Relaxed structures: MgZn2O3

Films of MgZn2O3 with (11-20) faces were cut to different thicknesses. Each has the bulk's composition, and bare surfaces. Indices refer to the conventional cell of the ordered crystal (P3m1). On the cubic axes of the simpler crystal in which Mg and Zn aren't told apart, (11-20) is of the type {110}. The in-plane lattice was held at the bulk's, and all atoms relaxed.

The (11-20) surface of MgZn2O3 (P3m1), 4.8 Å film, relaxed in PBEsol (Quantum ESPRESSO):
18
Lattice="7.8576 0 0 0 5.5887 0 0 0 16.2308" pbc="T T F"
O 4.485 0.858 6.503
O 1.926 2.693 6.54
O 7.202 4.63 6.472
Mg 2.608 0.944 6.593
Zn 0.109 2.956 6.726
Zn 5.376 4.846 6.718
Zn 5.153 1.809 8.115
O 7.132 1.813 8.115
Mg 2.624 3.657 8.115
O 4.585 3.683 8.115
O 1.937 5.5 8.115
Zn 7.839 5.569 8.115
Zn 0.109 2.956 9.505
Zn 5.376 4.846 9.512
Mg 2.608 0.944 9.638
O 4.485 0.858 9.728
O 1.926 2.693 9.691
O 7.202 4.63 9.759

The (11-20) surface of MgZn2O3 (P3m1), 6.5 Å film, relaxed in PBEsol (Quantum ESPRESSO):
24
Lattice="7.8576 0 0 0 5.5887 0 0 0 17.8462" pbc="T T F"
O 4.502 0.851 6.484
O 1.927 2.712 6.541
O 7.191 4.636 6.484
Mg 2.627 0.973 6.593
Zn 0.113 2.973 6.769
Zn 5.368 4.833 6.808
Zn 5.199 1.829 8.008
O 7.165 1.83 8.127
Mg 2.602 3.685 8.086
O 4.564 3.679 8.143
O 1.96 5.542 8.106
Zn 7.857 5.578 8.07
O 4.564 0.884 9.703
O 1.96 2.748 9.74
O 7.165 4.624 9.72
Mg 2.602 0.891 9.76
Zn 7.857 2.784 9.776
Zn 5.199 4.623 9.838
Zn 5.368 2.038 11.038
Zn 0.113 0.179 11.078
Mg 2.627 3.767 11.254
O 1.927 5.507 11.306
O 7.191 1.841 11.363
O 4.502 3.645 11.362

The (11-20) surface of MgZn2O3 (P3m1), 8.1 Å film, relaxed in PBEsol (Quantum ESPRESSO):
30
Lattice="7.8576 0 0 0 5.5887 0 0 0 19.4616" pbc="T T F"
O 4.505 0.874 6.502
O 1.926 2.716 6.534
O 7.204 4.644 6.481
Mg 2.629 0.979 6.587
Zn 0.112 2.974 6.761
Zn 5.382 4.857 6.773
Zn 5.189 1.825 8.067
O 7.162 1.829 8.12
Mg 2.607 3.689 8.081
O 4.572 3.691 8.114
O 1.961 5.545 8.098
Zn 0.001 5.576 8.09
Mg 2.575 0.894 9.731
O 4.552 0.901 9.731
O 1.973 2.772 9.731
Zn 7.856 2.768 9.731
Zn 5.234 4.636 9.731
O 7.205 4.637 9.731
O 7.162 1.829 11.342
O 4.572 3.691 11.348
Zn 5.189 1.825 11.394
Mg 2.607 3.689 11.381
O 1.961 5.545 11.363
Zn 0.001 5.576 11.372
Zn 0.112 2.974 12.701
Zn 5.382 4.857 12.689
Mg 2.629 0.979 12.874
O 1.926 2.716 12.928
O 4.505 0.874 12.96
O 7.204 4.644 12.981

The (11-20) surface of MgZn2O3 (P3m1), 9.7 Å film, relaxed in PBEsol (Quantum ESPRESSO):
36
Lattice="7.8576 0 0 0 5.5887 0 0 0 21.077" pbc="T T F"
O 4.507 0.874 6.495
O 1.931 2.723 6.53
O 7.202 4.647 6.483
Mg 2.631 0.984 6.582
Zn 0.117 2.981 6.764
Zn 5.382 4.859 6.789
Zn 5.197 1.836 8.045
O 7.167 1.835 8.123
Mg 2.612 3.697 8.076
O 4.576 3.698 8.13
Zn 0.003 5.583 8.085
O 1.963 5.55 8.094
Mg 2.579 0.901 9.728
O 4.556 0.901 9.712
Zn 0.001 2.773 9.746
O 1.972 2.775 9.721
O 7.202 4.639 9.724
Zn 5.23 4.631 9.778
Zn 5.23 1.836 11.3
Mg 2.579 3.695 11.349
Zn 0.001 5.567 11.331
O 7.202 1.845 11.353
O 4.556 3.695 11.365
O 1.972 5.569 11.356
O 4.576 0.903 12.947
Mg 2.612 0.902 13.001
Zn 0.003 2.789 12.992
O 1.963 2.756 12.983
Zn 5.197 4.631 13.032
O 7.167 4.63 12.954
Zn 0.117 0.186 14.313
Zn 5.382 2.065 14.288
Mg 2.631 3.778 14.495
O 1.931 5.517 14.547
O 7.202 1.853 14.594
O 4.507 3.669 14.582
